Relaxed structures: MoN

The amount of B in MoN was varied, by putting it in place of one N atom (site 2 of 2) in cells of 48 and 16 atoms. In each cell the atoms and the lattice relaxed.

B substituting for N (site 2 of 2) in MoN (P63mc), 4.17% B, relaxed in PBEsol (VASP):
{"group": "R3", "cell": {"a": 9.852, "c": 16.914}, "sites": [["B", "3a", 0, 0, 0.7447], ["Mo", "9b", 0, 0.8379, 0.8311], ["Mo", "9b", 0.0005, 0.8267, 0.664], ["Mo", "9b", 0.0006, 0.3339, 0.329], ["Mo", "9b", 0.0007, 0.8265, 0.3307], ["Mo", "9b", 0.0009, 0.3339, 0.1621], ["Mo", "9b", 0.0009, 0.8423, 0.1639], ["Mo", "9b", 0.0021, 0.8261, 0.9972], ["Mo", "9b", 0.1593, 0.1585, 0.4972], ["N", "3a", 0, 0, 0.0749], ["N", "3a", 0, 0, 0.4091], ["N", "9b", 0.0007, 0.1669, 0.5819], ["N", "9b", 0.0013, 0.501, 0.082], ["N", "9b", 0.0019, 0.6643, 0.9095], ["N", "9b", 0.1665, 0.3337, 0.0816], ["N", "9b", 0.167, 0.001, 0.9146], ["N", "9b", 0.1672, 0.4993, 0.9153], ["N", "9b", 0.1675, 0.8317, 0.7483]]}

B substituting for N (site 2 of 2) in MoN (P63mc), 12.5% B, relaxed in PBEsol (VASP):
{"group": "P3m1", "cell": {"a": 5.703, "c": 5.658}, "sites": [["B", "1a", 0, 0, 0.2406], ["Mo", "1b", "1/3", "2/3", 0.4894], ["Mo", "1b", "1/3", "2/3", 0.9919], ["Mo", "3d", 0.3349, 0.1674, 0.4913], ["Mo", "3d", 0.3356, 0.1678, 0.9904], ["N", "1c", "2/3", "1/3", 0.7406], ["N", "3d", 0.1659, 0.3318, 0.741], ["N", "3d", 0.5004, 0.0008, 0.241]]}
